Crystal record: EuY2Ni (Pnma)

The starting structure is that of Y3Co (Pnma), with the Y on one of its sites replaced by Eu, and Co replaced by Ni.

VASP relaxed the atoms and the lattice in PBE+U, with PBE PAW potentials (Ni_pv, Y_sv, Eu), a 520 eV cutoff, Gaussian smearing of 0.1 eV, U = 6 eV on Eu f and 4×3×4 k-points along the computed cell's own vectors. The spins are collinear and spin–orbit coupling is left out, so no moment has an orbital part. An atom's moment is the part within a sphere round it, so the atoms' moments needn't add up to the cell's. In a test, a search of spin orders like the one below ended with antiparallel spins for three in four known antiferromagnets, and with parallel ones for seven in eight ferromagnets.

Computing times, on virtual CPUs of a shared server
Method | k-points | Work | Runs | Total CPU time
PBE+U (VASP) | 4×3×4 | 1 cell of 16 atoms, relaxed | 6 | 73 h
A total includes any relaxation, mostly from another method's geometry, and further runs for band edges, spin states, other properties or references, whose cells and meshes can differ.

The PBE+U formation energy is against the pure elements, each relaxed by the same method, and has no fitted corrections. In a test on known compounds, such values lay typically 0.05 eV per atom from measured enthalpies, and over 0.18 in one case of ten. It doesn't show whether the crystal is stable against other compounds.

Net spin moment of the 16-atom cell: PBE+U gives 30.29 μB
Formation energy: PBE+U gives −0.120 eV/atom
Volume: PBE+U gives 28.27 Å³ per atom

In PBE+U the state given has parallel spins, and no gap or one of under 0.1 eV. Its spins started with sizes of 1.5 μB on Ni and 7 μB on Eu. The crystal was first relaxed from a start with the spin of Eu opposed to those of the 3d metals, and two other patterns of signs were then tried at that geometry. The first state is the one given. The nearest other had antiparallel spins that cancel, and lay 9 meV per atom of Eu above it. So small a difference leaves the true order open. The relaxation kept the symmetry of the atoms and their starting spins. Any distortions of under 0.02 Å were then averaged out.

The crystal is orthorhombic, Pnma (No. 62), with a = 7.102 Å, b = 9.785 Å, c = 6.510 Å. These and the sites are of the conventional cell, and the computed one has 16 atoms.

Element | Site | Position | Spin moment in PBE+U (μB)
Ni | 4c | 0.1077, 1/4, 0.4092 | −0.03
Y | 8d | 0.3279, 0.0684, 0.1780 | 0.09
Eu | 4c | 0.0326, 3/4, 0.1394 | 6.77